LaAg3AuSi2 (Amm2)

This crystal was derived from LaAg4Si2 (Cmmm) by replacing 25% of the Ag by Cu in an ordered pattern, then replacing Cu by Au.

The geometry is from PBEsol (VASP, 500 eV cutoff) under symmetry constraints. Values from the machine-learned potential SevenNet-l3i5 follow a separate relaxation.

Computing times, on virtual CPUs of a shared Intel Xeon server
Method | k-points | One run
PBEsol (VASP) | 9×9×9 | 3.4 min on 2 CPUs
r2SCAN (VASP) | 9×9×9 | 5.1 min on 8 CPUs
SevenNet-l3i5 | n/a | under 1 s on 1 CPU
One run is the wall time to compute the 7-atom cell from scratch, at fixed geometry with those k-points, plus any analysis of its bands, orbitals and charges, which differs between methods.

The density of states is a broadened average over interpolated bands, and can be 20% or more from the value at the Fermi level itself. The k-mesh alone can make changes of about 3% in the density of states, so its trend here is hardly resolved. A review of the runs doubts the density of states from PBEsol (VASP) and r2SCAN (VASP), as the k-mesh, or the interpolation on it, may be too coarse.

The crystal is orthorhombic (Amm2). Its primitive cell in POSCAR format:
LaAg3AuSi2
1.0
-4.2405 0 0
0 -2.1434 7.0879
0 2.1402 7.0888
Si Au Ag La
2 1 3 1
Direct
0.5 0.5845 0.5845
0.5 0.4183 0.4183
0 0.6771 0.6771
0 0.3189 0.3189
0.5 0.8187 0.8187
0.5 0.1823 0.1823
0 0.0002 0.0002

Method | Formation energy (eV/atom) | Volume per atom (Å³) | Bulk modulus (GPa) | Density of states at E_F (states/eV per atom)
PBEsol | −0.425 | 18.39 | n/a | 0.32
SevenNet-l3i5 | −0.379 | 19.60 | 90 | n/a

It has no band gap in PBEsol.

At 0 K, SevenNet-l3i5 finds no imaginary vibration in a supercell of 14 atoms.